Crystal record: GaSbP6 (R3m)

The starting structure is that of SnP3 (R-3m), with Sn replaced by equal parts of Ga and Sb in one ordered arrangement.

We optimised the atoms and lattice with plane-wave PBEsol in VASP, keeping the symmetry. For comparison we relaxed it with the machine-learned potential PET-OMAD-S.

Computing times, on virtual CPUs of a shared Intel Xeon server
Method | k-points | One run
PBEsol (VASP) | 7×7×7 | 51 s on 1 CPU
r2SCAN (VASP) | 7×7×7 | 3.2 min on 1 CPU
PET-OMAD-S | n/a | under 1 s on 1 CPU
One run is the wall time to compute the 8-atom cell from scratch, at fixed geometry with those k-points, plus any analysis of its bands, orbitals and charges, which differs between methods.

The formation energy's elemental references include orthorhombic P. The density of states is a broadened average over interpolated bands, and can be 20% or more from the value at the Fermi level itself.

The crystal is trigonal (R3m). Its primitive cell in POSCAR format:
GaSbP6
1.0
3.6336 2.0979 3.2738
-3.6336 2.0979 3.2738
0 -4.1957 3.2738
P Ga Sb
6 1 1
Direct
0.2124 0.2124 0.7436
0.2124 0.7436 0.2124
0.7909 0.2467 0.7909
0.7909 0.7909 0.2467
0.2467 0.7909 0.7909
0.7436 0.2124 0.2124
0.2677 0.2677 0.2677
0.7354 0.7354 0.7354

At 0 K, PBEsol finds no imaginary vibration at the zone centre.

Property | PBEsol | PET-OMAD-S
Formation energy (eV/atom) | −0.021 | −0.020
Volume per atom (Å³) | 18.72 | 18.84
Bulk modulus (GPa) | 54 | 53
Density of states at E_F (states/eV per atom) | 0.20 | n/a
Shear modulus (GPa) | 31 | 33
Debye temperature from elasticity (K) | 338 | 350
Highest phonon at Γ (cm⁻¹) | 387 | 390

It has no band gap in PBEsol.